Relaxed structures: Sc2InAl2N5

One point defect at a time was put into Sc2InAl2N5: Sc-on-Al antisite (site 1 of 2); In-on-Al antisite (site 1 of 2); In-on-Sc antisite (site 2 of 2). The perfect cell has 50 atoms. Its lattice was held, and the atoms relaxed.

Sc2InAl2N5 (Imm2), relaxed in r2SCAN+D3(BJ):
{"group": "Imm2", "cell": {"a": 3.05, "b": 4.413, "c": 15.335}, "sites": [["Al", "2a", 0, 0, 0.2014], ["Al", "2a", 0, 0, 0.7959], ["In", "2a", 0, 0, 0.3964], ["N", "2b", 0, 0.5, 0.0059], ["N", "2b", 0, 0.5, 0.2086], ["N", "2b", 0, 0.5, 0.3905], ["N", "2b", 0, 0.5, 0.6058], ["N", "2b", 0, 0.5, 0.787], ["Sc", "2a", 0, 0, 0.0011], ["Sc", "2a", 0, 0, 0.6074]]}

A neutral Sc-on-Al antisite (site 1 of 2) in Sc2InAl2N5 (Imm2), 50-atom cell, relaxed in HSE06:
50
Lattice="-6.1149 -4.4191 0 -4.5862 2.2096 -7.6682 4.5862 -2.2096 -7.6682" pbc="T T T"
Sc 0 0 -15.284
N -3.057 -2.21 -15.237
N -4.585 -4.415 -13.709
Sc -4.586 -2.206 -13.688
Sc -1.529 -2.214 -13.688
N -1.529 -0.004 -13.709
Al -3.078 -4.403 -12.256
Al -3.037 -0.017 -12.256
Al 0 0 -12.241
N -6.107 -2.217 -12.147
N -3.057 -2.21 -12.145
N -0.008 -2.202 -12.147
N -4.585 -4.452 -10.931
N -1.53 0.033 -10.931
Al -1.53 -2.26 -10.802
Al -4.585 -2.159 -10.802
In -3.073 -4.411 -9.251
N -9.104 -2.21 -9.258
N -6.101 -2.21 -9.347
N -3.057 -2.21 -9.342
N -0.013 -2.209 -9.347
N 2.989 -2.209 -9.258
In -3.042 -0.008 -9.251
In 0 0 -9.267
Sc -4.587 -2.209 -7.662
Sc -1.528 -2.21 -7.662
N -4.591 -4.413 -7.582
N -1.522 -4.419 -7.588
Sc -7.635 -2.208 -7.641
Sc 1.52 -2.211 -7.641
N -4.593 0 -7.588
N -1.524 -0.006 -7.582
N -3.057 -2.21 -6.058
Sc 0 0 -6.053
Sc -3.043 -4.416 -6.039
N -6.107 -2.21 -6.043
N -0.008 -2.209 -6.043
Sc -3.071 -0.003 -6.039
Al -4.574 -2.209 -4.595
Al -1.541 -2.21 -4.595
N -4.53 -4.409 -4.52
N -1.585 -0.01 -4.52
N 0.004 -2.29 -3.267
N -3.057 -2.21 -3.266
N -6.118 -2.129 -3.267
Al -3.025 -4.436 -3.14
Al -3.09 0.017 -3.14
Sc 0 0 -3.093
In -4.574 -2.204 -1.581
In -1.541 -2.215 -1.581

A neutral Sc-on-Al antisite (site 1 of 2) in Sc2InAl2N5 (Imm2), 50-atom cell, relaxed in PBEsol:
50
Lattice="-6.118 -4.4133 0 -4.5885 2.2067 -7.6691 4.5885 -2.2067 -7.6691" pbc="T T T"
Sc 0 0 -15.287
N -3.059 -2.207 -15.226
N -4.587 -4.41 -13.72
Sc -4.588 -2.204 -13.691
Sc -1.53 -2.209 -13.691
N -1.531 -0.003 -13.72
Al -3.073 -4.4 -12.266
Al -3.045 -0.013 -12.266
Al 0 0 -12.254
N -6.113 -2.218 -12.154
N -3.059 -2.207 -12.154
N -0.005 -2.195 -12.154
N -4.586 -4.434 -10.936
N -1.532 0.02 -10.936
Al -4.587 -2.173 -10.803
Al -1.531 -2.241 -10.803
N -9.106 -2.207 -9.26
N -6.107 -2.209 -9.348
N -3.059 -2.207 -9.344
N -0.011 -2.205 -9.348
N 2.988 -2.206 -9.26
In 0 0 -9.256
In -3.07 -4.407 -9.244
In -3.048 -0.007 -9.244
Sc -4.589 -2.207 -7.659
Sc -1.529 -2.206 -7.659
N -4.593 -4.407 -7.567
N -1.522 -4.414 -7.575
Sc -7.638 -2.205 -7.636
Sc 1.52 -2.209 -7.636
N -4.596 0 -7.575
N -1.526 -0.006 -7.567
N -6.108 -2.208 -6.052
N -3.059 -2.207 -6.066
N -0.01 -2.206 -6.052
Sc 0 0 -6.051
Sc -3.044 -4.411 -6.043
Sc -3.074 -0.003 -6.043
Al -4.579 -2.205 -4.604
Al -1.539 -2.208 -4.604
N -4.536 -4.408 -4.522
N -1.582 -0.005 -4.522
N 0.001 -2.289 -3.274
N -3.059 -2.207 -3.272
N -6.119 -2.125 -3.274
Al -3.031 -4.426 -3.137
Al -3.087 0.013 -3.137
Sc 0 0 -3.089
In -4.578 -2.201 -1.573
In -1.54 -2.212 -1.573

A neutral Sc-on-Al antisite (site 1 of 2) in Sc2InAl2N5 (Imm2), 50-atom cell, relaxed in r2SCAN:
50
Lattice="-6.1241 -4.4319 0 -4.593 2.216 -7.6923 4.593 -2.216 -7.6923" pbc="T T T"
N -3.062 -2.216 -15.284
Sc 0 0 -15.331
N -4.592 -4.428 -13.749
Sc -4.593 -2.212 -13.732
Sc -1.531 -2.22 -13.732
N -1.533 -0.004 -13.749
Al -3.082 -4.414 -12.295
Al -3.042 -0.018 -12.295
Al 0 0 -12.28
N -6.115 -2.226 -12.183
N -3.062 -2.216 -12.181
N -0.009 -2.206 -12.183
N -4.592 -4.469 -10.969
N -1.533 0.037 -10.969
Al -1.532 -2.269 -10.837
Al -4.592 -2.163 -10.837
N -6.109 -2.217 -9.383
N -3.062 -2.216 -9.378
N -0.015 -2.215 -9.383
In -3.077 -4.425 -9.279
N -9.113 -2.217 -9.29
N 2.989 -2.215 -9.29
In -3.047 -0.007 -9.279
In 0 0 -9.294
Sc -7.646 -2.214 -7.662
Sc -4.594 -2.216 -7.685
Sc -1.53 -2.216 -7.685
Sc 1.522 -2.218 -7.662
N -4.598 -4.425 -7.604
N -1.524 -4.432 -7.612
N -4.6 0 -7.612
N -1.526 -0.007 -7.604
Sc -3.047 -4.429 -6.059
N -6.115 -2.217 -6.058
N -3.062 -2.216 -6.074
N -0.009 -2.215 -6.058
Sc -3.077 -0.003 -6.059
Sc 0 0 -6.07
Al -4.581 -2.218 -4.61
Al -1.543 -2.214 -4.61
N -4.534 -4.419 -4.532
N -1.59 -0.013 -4.532
N 0.003 -2.299 -3.282
N -3.062 -2.216 -3.28
N -6.128 -2.133 -3.282
Al -3.029 -4.452 -3.151
Al -3.095 0.02 -3.151
Sc 0 0 -3.102
In -4.58 -2.211 -1.585
In -1.544 -2.221 -1.585

A neutral Sc-on-Al antisite (site 1 of 2) in Sc2InAl2N5 (Imm2), 50-atom cell, relaxed in r2SCAN+D3(BJ):
50
Lattice="-6.1009 -4.4131 0 -4.5757 2.2066 -7.6674 4.5757 -2.2066 -7.6674" pbc="T T T"
Sc 0 0 -15.284
N -3.05 -2.207 -15.234
N -4.575 -4.409 -13.705
Sc -4.575 -2.203 -13.687
Sc -1.526 -2.21 -13.687
N -1.526 -0.004 -13.705
Al -3.068 -4.396 -12.256
Al -3.033 -0.017 -12.256
Al 0 0 -12.242
N -6.094 -2.217 -12.144
N -3.05 -2.207 -12.143
N -0.007 -2.196 -12.144
N -4.574 -4.441 -10.933
N -1.527 0.028 -10.933
Al -1.527 -2.25 -10.801
Al -4.574 -2.163 -10.801
N -6.088 -2.208 -9.352
N -0.013 -2.205 -9.352
N -9.078 -2.207 -9.261
N -3.05 -2.207 -9.347
N 2.977 -2.206 -9.261
In 0 0 -9.262
In -3.064 -4.406 -9.249
In -3.037 -0.007 -9.249
Sc -4.576 -2.207 -7.66
Sc -1.525 -2.206 -7.66
N -4.581 -4.407 -7.578
N -1.518 -4.414 -7.587
Sc -7.616 -2.205 -7.637
Sc 1.515 -2.208 -7.637
N -4.583 0.001 -7.587
N -1.52 -0.006 -7.578
N -3.05 -2.207 -6.054
Sc -3.035 -4.411 -6.04
N -6.091 -2.207 -6.038
N -0.01 -2.206 -6.038
Sc -3.066 -0.003 -6.04
Sc 0 0 -6.048
Al -4.564 -2.205 -4.596
Al -1.537 -2.208 -4.596
N -4.517 -4.404 -4.517
N -1.584 -0.009 -4.517
N 0.002 -2.289 -3.271
N -3.05 -2.207 -3.27
N -6.103 -2.124 -3.271
Al -3.019 -4.43 -3.139
Al -3.082 0.017 -3.139
Sc 0 0 -3.092
In -4.563 -2.201 -1.58
In -1.537 -2.212 -1.58

A neutral In-on-Al antisite (site 1 of 2) in Sc2InAl2N5 (Imm2), 50-atom cell, relaxed in HSE06:
50
Lattice="-6.1149 -4.4191 0 -4.5862 2.2096 -7.6682 4.5862 -2.2096 -7.6682" pbc="T T T"
Sc 0 0 -15.29
N -3.057 -2.21 -15.235
N -4.591 -4.41 -13.716
Sc -4.587 -2.208 -13.694
Sc -1.527 -2.211 -13.694
N -1.524 -0.009 -13.716
Al -3.08 -4.377 -12.256
Al -3.035 -0.042 -12.256
N -6.108 -2.222 -12.15
N -3.057 -2.21 -12.153
N -0.007 -2.197 -12.15
Al 0 0 -12.246
N -4.586 -4.425 -10.932
N -1.529 0.005 -10.932
Al -4.586 -2.184 -10.799
Al -1.529 -2.236 -10.799
N -9.064 -2.212 -9.256
N -6.1 -2.218 -9.345
N -3.057 -2.21 -9.333
N -0.014 -2.202 -9.345
N 2.949 -2.207 -9.256
In 0 0 -9.259
In -3.075 -4.403 -9.249
In -3.04 -0.016 -9.249
Sc -4.586 -2.214 -7.66
Sc -1.529 -2.206 -7.66
N -4.596 -4.411 -7.575
N -1.522 -4.425 -7.597
Sc -7.632 -2.211 -7.636
Sc 1.517 -2.208 -7.636
N -4.593 0.006 -7.597
N -1.519 -0.008 -7.575
N -3.057 -2.21 -6.061
Sc -3.047 -4.42 -6.043
N -6.104 -2.21 -6.036
N -0.011 -2.209 -6.036
Sc -3.068 0.001 -6.043
Sc 0 0 -6.027
Al -4.568 -2.18 -4.597
Al -1.547 -2.239 -4.597
N -4.492 -4.42 -4.531
N -1.623 0.001 -4.531
N 0.001 -2.334 -3.265
N -3.057 -2.21 -3.267
N -6.116 -2.085 -3.265
Al -3.014 -4.438 -3.139
Al -3.101 0.019 -3.139
In 0 0 -3.098
In -4.569 -2.194 -1.58
In -1.545 -2.225 -1.58

A neutral In-on-Al antisite (site 1 of 2) in Sc2InAl2N5 (Imm2), 50-atom cell, relaxed in PBEsol:
50
Lattice="-6.118 -4.4133 0 -4.5885 2.2067 -7.6691 4.5885 -2.2067 -7.6691" pbc="T T T"
Sc 0 0 -15.291
N -3.059 -2.207 -15.222
N -4.594 -4.405 -13.727
Sc -4.589 -2.206 -13.697
Sc -1.529 -2.208 -13.697
N -1.524 -0.008 -13.727
Al -3.078 -4.375 -12.267
Al -3.04 -0.039 -12.267
Al 0 0 -12.259
N -6.112 -2.223 -12.157
N -3.059 -2.207 -12.16
N -0.006 -2.191 -12.157
N -4.588 -4.41 -10.937
N -1.53 -0.004 -10.937
Al -4.587 -2.195 -10.799
Al -1.531 -2.218 -10.799
N -9.06 -2.209 -9.257
N -6.103 -2.216 -9.346
N -3.059 -2.207 -9.335
N -0.015 -2.197 -9.346
N 2.942 -2.204 -9.257
In -3.074 -4.398 -9.24
In -3.044 -0.016 -9.24
In 0 0 -9.247
Sc -4.588 -2.212 -7.659
Sc -1.53 -2.202 -7.659
N -4.599 -4.406 -7.56
N -1.522 -4.42 -7.586
Sc -7.634 -2.208 -7.63
Sc 1.516 -2.205 -7.63
N -4.597 0.007 -7.586
N -1.519 -0.008 -7.56
N -3.059 -2.207 -6.071
Sc -3.047 -4.414 -6.048
N -6.106 -2.208 -6.044
N -0.012 -2.206 -6.044
Sc -3.071 0.001 -6.048
Sc 0 0 -6.024
Al -4.572 -2.175 -4.606
Al -1.546 -2.239 -4.606
N -4.492 -4.421 -4.536
N -1.626 0.007 -4.536
N -0.001 -2.336 -3.271
N -3.059 -2.207 -3.273
N -6.117 -2.077 -3.271
Al -3.015 -4.43 -3.136
Al -3.103 0.017 -3.136
In 0 0 -3.096
In -4.573 -2.19 -1.572
In -1.546 -2.223 -1.572

A neutral In-on-Al antisite (site 1 of 2) in Sc2InAl2N5 (Imm2), 50-atom cell, relaxed in r2SCAN:
50
Lattice="-6.1241 -4.4319 0 -4.593 2.216 -7.6923 4.593 -2.216 -7.6923" pbc="T T T"
N -3.062 -2.216 -15.281
Sc 0 0 -15.335
N -4.598 -4.422 -13.756
N -1.526 -0.01 -13.756
Sc -4.595 -2.214 -13.738
Sc -1.529 -2.218 -13.738
Al -3.085 -4.388 -12.295
Al -3.039 -0.044 -12.295
Al 0 0 -12.284
N -6.116 -2.229 -12.187
N -3.062 -2.216 -12.189
N -0.008 -2.203 -12.187
N -4.593 -4.439 -10.97
N -1.531 0.007 -10.97
Al -4.593 -2.188 -10.834
Al -1.531 -2.244 -10.834
N -6.108 -2.224 -9.38
N -3.062 -2.216 -9.369
N -0.016 -2.208 -9.38
In -3.08 -4.416 -9.276
N -9.072 -2.219 -9.289
N 2.948 -2.213 -9.289
In -3.045 -0.016 -9.276
In 0 0 -9.286
Sc -7.643 -2.217 -7.658
Sc -4.593 -2.22 -7.683
Sc -1.531 -2.211 -7.683
Sc 1.518 -2.215 -7.658
N -4.603 -4.424 -7.597
N -1.524 -4.438 -7.621
N -4.6 0.006 -7.621
N -1.521 -0.008 -7.597
Sc -3.051 -4.433 -6.063
N -6.113 -2.216 -6.051
N -3.062 -2.216 -6.077
N -0.012 -2.216 -6.051
Sc -3.073 0.001 -6.063
Sc 0 0 -6.042
Al -4.574 -2.184 -4.612
Al -1.55 -2.247 -4.612
N -4.496 -4.434 -4.544
N -1.628 0.002 -4.544
N 0.001 -2.343 -3.279
N -3.062 -2.216 -3.282
N -6.125 -2.089 -3.279
Al -3.017 -4.453 -3.15
Al -3.107 0.021 -3.15
In 0 0 -3.105
In -4.576 -2.201 -1.585
In -1.548 -2.231 -1.585

A neutral In-on-Al antisite (site 1 of 2) in Sc2InAl2N5 (Imm2), 50-atom cell, relaxed in r2SCAN+D3(BJ):
50
Lattice="-6.1009 -4.4131 0 -4.5757 2.2066 -7.6674 4.5757 -2.2066 -7.6674" pbc="T T T"
Sc 0 0 -15.288
N -3.05 -2.207 -15.231
N -4.58 -4.404 -13.712
Sc -4.577 -2.205 -13.693
Sc -1.524 -2.208 -13.693
N -1.521 -0.009 -13.712
Al -3.072 -4.372 -12.256
Al -3.029 -0.042 -12.256
Al 0 0 -12.247
N -6.094 -2.22 -12.147
N -3.05 -2.207 -12.15
N -0.007 -2.193 -12.147
N -4.576 -4.417 -10.934
N -1.525 0.004 -10.934
Al -4.575 -2.184 -10.798
Al -1.526 -2.229 -10.798
N -9.037 -2.209 -9.259
N -6.086 -2.215 -9.349
N -3.05 -2.207 -9.339
N -0.015 -2.198 -9.349
N 2.936 -2.204 -9.259
In 0 0 -9.255
In -3.067 -4.397 -9.246
In -3.034 -0.016 -9.246
Sc -4.575 -2.211 -7.659
Sc -1.526 -2.202 -7.659
N -4.586 -4.405 -7.572
N -1.518 -4.419 -7.596
Sc -7.613 -2.208 -7.632
Sc 1.512 -2.205 -7.632
N -4.583 0.006 -7.596
N -1.515 -0.008 -7.572
N -3.05 -2.207 -6.058
Sc -3.039 -4.414 -6.044
N -6.089 -2.207 -6.031
N -0.012 -2.206 -6.031
Sc -3.062 0.001 -6.044
Sc 0 0 -6.022
Al -4.558 -2.175 -4.598
Al -1.543 -2.238 -4.598
N -4.479 -4.417 -4.529
N -1.622 0.004 -4.529
N 0 -2.333 -3.268
N -3.05 -2.207 -3.271
N -6.101 -2.08 -3.268
Al -3.006 -4.433 -3.138
Al -3.095 0.02 -3.138
In 0 0 -3.095
In -4.559 -2.191 -1.579
In -1.542 -2.222 -1.579

A neutral In-on-Sc antisite (site 2 of 2) in Sc2InAl2N5 (Imm2), 50-atom cell, relaxed in HSE06:
50
Lattice="-6.1149 -4.4191 0 -4.5862 2.2096 -7.6682 4.5862 -2.2096 -7.6682" pbc="T T T"
Sc 0 0 -15.322
N -3.057 -2.21 -15.248
N -4.581 -4.423 -13.716
Sc -4.589 -2.214 -13.692
Sc -1.526 -2.205 -13.692
N -1.534 0.004 -13.716
Al -3.059 -4.4 -12.239
Al -3.056 -0.02 -12.239
Al 0 0 -12.247
N -6.121 -2.209 -12.137
N -3.057 -2.21 -12.136
N 0.006 -2.21 -12.137
N -4.59 -4.397 -10.934
N -1.525 -0.023 -10.934
Al -4.587 -2.224 -10.797
Al -1.528 -2.195 -10.797
In -3.046 -4.421 -9.274
N -6.117 -2.204 -9.34
N -3.057 -2.21 -9.339
N 0.002 -2.215 -9.34
In -3.069 0.002 -9.274
In 0 0 -9.276
Sc -7.645 -2.206 -7.657
Sc -4.583 -2.203 -7.657
Sc -1.532 -2.216 -7.657
Sc 1.53 -2.213 -7.657
N -4.558 -4.418 -7.632
N -1.531 -4.422 -7.576
N -4.584 0.003 -7.576
N -1.557 -0.002 -7.632
Sc -3.069 -4.421 -6.021
N -0.002 -2.253 -6.035
N -6.113 -2.166 -6.035
N -3.057 -2.21 -6.048
Sc -3.046 0.002 -6.021
In 0 0 -6.044
Al -4.585 -2.187 -4.569
Al -1.53 -2.232 -4.569
N -4.573 -4.423 -4.438
N -1.542 0.004 -4.438
N -6.113 -2.211 -3.263
N -3.057 -2.21 -3.257
N -0.002 -2.208 -3.263
Al -3.052 -4.405 -3.122
Al -3.063 -0.014 -3.122
Al 0 0 -3.131
N -4.584 -4.417 -1.664
N -1.531 -0.003 -1.664
In -4.588 -2.212 -1.586
In -1.527 -2.207 -1.586

A neutral In-on-Sc antisite (site 2 of 2) in Sc2InAl2N5 (Imm2), 50-atom cell, relaxed in PBEsol:
50
Lattice="-6.118 -4.4133 0 -4.5885 2.2067 -7.6691 4.5885 -2.2067 -7.6691" pbc="T T T"
Sc 0 0 -15.32
N -3.059 -2.207 -15.235
N -4.582 -4.417 -13.726
Sc -4.592 -2.212 -13.695
Sc -1.526 -2.201 -13.695
N -1.536 0.004 -13.726
Al -3.061 -4.391 -12.25
Al -3.057 -0.023 -12.25
Al 0 0 -12.258
N -6.125 -2.208 -12.144
N -3.059 -2.207 -12.141
N 0.007 -2.205 -12.144
N -4.592 -4.396 -10.939
N -1.526 -0.018 -10.939
Al -4.59 -2.217 -10.797
Al -1.528 -2.196 -10.797
In -3.045 -4.415 -9.268
N -6.119 -2.2 -9.341
N -3.059 -2.207 -9.34
N 0.001 -2.213 -9.341
In -3.073 0.002 -9.268
In 0 0 -9.268
Sc -7.649 -2.202 -7.655
Sc -4.585 -2.198 -7.655
Sc -1.533 -2.215 -7.655
Sc 1.531 -2.211 -7.655
N -4.554 -4.412 -7.627
N -1.532 -4.417 -7.561
N -4.586 0.003 -7.561
N -1.564 -0.002 -7.627
N -3.059 -2.207 -6.056
Sc -3.072 -4.416 -6.024
N -0.002 -2.257 -6.042
N -6.116 -2.157 -6.042
Sc -3.046 0.002 -6.024
In 0 0 -6.048
Al -4.585 -2.183 -4.578
Al -1.533 -2.23 -4.578
N -4.575 -4.416 -4.44
N -1.543 0.002 -4.44
N -6.116 -2.204 -3.267
N -3.059 -2.207 -3.261
N -0.002 -2.209 -3.267
Al -3.052 -4.404 -3.121
Al -3.066 -0.009 -3.121
Al 0 0 -3.127
N -4.586 -4.411 -1.662
N -1.532 -0.002 -1.662
In -4.589 -2.209 -1.576
In -1.529 -2.204 -1.576

A neutral In-on-Sc antisite (site 2 of 2) in Sc2InAl2N5 (Imm2), 50-atom cell, relaxed in r2SCAN:
50
Lattice="-6.1241 -4.4319 0 -4.593 2.216 -7.6923 4.593 -2.216 -7.6923" pbc="T T T"
Sc 0 0 -15.367
N -3.062 -2.216 -15.295
N -4.588 -4.435 -13.756
N -1.536 0.003 -13.756
Sc -4.596 -2.22 -13.735
Sc -1.528 -2.212 -13.735
Al -3.063 -4.411 -12.277
Al -3.061 -0.021 -12.277
Al 0 0 -12.285
N -6.131 -2.213 -12.173
N -3.062 -2.216 -12.172
N 0.007 -2.218 -12.173
N -4.597 -4.406 -10.973
N -1.527 -0.026 -10.973
Al -4.594 -2.233 -10.832
Al -1.53 -2.199 -10.832
N -6.127 -2.21 -9.376
N -3.062 -2.216 -9.373
N 0.003 -2.222 -9.376
In -3.05 -4.434 -9.302
In -3.074 0.002 -9.302
In 0 0 -9.303
N -4.564 -4.43 -7.656
Sc -7.657 -2.212 -7.68
Sc -4.589 -2.208 -7.679
Sc -1.535 -2.224 -7.679
Sc 1.533 -2.22 -7.68
N -1.56 -0.001 -7.656
N -1.533 -4.435 -7.598
N -4.591 0.003 -7.598
N -3.062 -2.216 -6.063
In 0 0 -6.065
Sc -3.075 -4.434 -6.04
N -0.002 -2.261 -6.05
N -6.122 -2.171 -6.05
Sc -3.049 0.002 -6.04
Al -4.592 -2.19 -4.583
Al -1.532 -2.242 -4.583
N -4.581 -4.437 -4.45
N -1.543 0.005 -4.45
N -6.122 -2.217 -3.276
N -3.062 -2.216 -3.271
N -0.002 -2.215 -3.276
Al -3.058 -4.415 -3.133
Al -3.066 -0.017 -3.133
Al 0 0 -3.141
N -4.59 -4.429 -1.675
N -1.534 -0.003 -1.675
In -4.595 -2.218 -1.589
In -1.529 -2.214 -1.589

A neutral In-on-Sc antisite (site 2 of 2) in Sc2InAl2N5 (Imm2), 50-atom cell, relaxed in r2SCAN+D3(BJ):
50
Lattice="-6.1009 -4.4131 0 -4.5757 2.2066 -7.6674 4.5757 -2.2066 -7.6674" pbc="T T T"
Sc 0 0 -15.319
N -3.05 -2.207 -15.245
N -4.57 -4.417 -13.711
Sc -4.579 -2.211 -13.691
Sc -1.522 -2.202 -13.691
N -1.531 0.003 -13.711
Al -3.052 -4.392 -12.239
Al -3.049 -0.021 -12.239
Al 0 0 -12.247
N -6.108 -2.206 -12.134
N -3.05 -2.207 -12.132
N 0.007 -2.207 -12.134
N -4.579 -4.391 -10.936
N -1.522 -0.022 -10.936
Al -4.577 -2.22 -10.796
Al -1.524 -2.193 -10.796
In -3.038 -4.415 -9.271
N -6.103 -2.201 -9.345
N -3.05 -2.207 -9.343
N 0.002 -2.212 -9.345
In -3.062 0.002 -9.271
In 0 0 -9.273
Sc -7.628 -2.202 -7.655
Sc -4.572 -2.199 -7.655
Sc -1.529 -2.214 -7.655
Sc 1.527 -2.211 -7.655
N -4.546 -4.412 -7.631
N -1.527 -4.416 -7.573
N -4.574 0.003 -7.573
N -1.555 -0.002 -7.631
Sc -3.063 -4.415 -6.02
N -0.002 -2.251 -6.03
N -6.099 -2.162 -6.03
N -3.05 -2.207 -6.043
Sc -3.038 0.002 -6.02
In 0 0 -6.045
Al -4.574 -2.182 -4.569
Al -1.527 -2.231 -4.569
N -4.564 -4.417 -4.436
N -1.537 0.004 -4.436
N -6.099 -2.206 -3.265
N -3.05 -2.207 -3.26
N -0.002 -2.207 -3.265
Al -3.046 -4.4 -3.123
Al -3.054 -0.013 -3.123
Al 0 0 -3.13
N -4.573 -4.411 -1.669
N -1.528 -0.002 -1.669
In -4.577 -2.209 -1.584
In -1.524 -2.205 -1.584
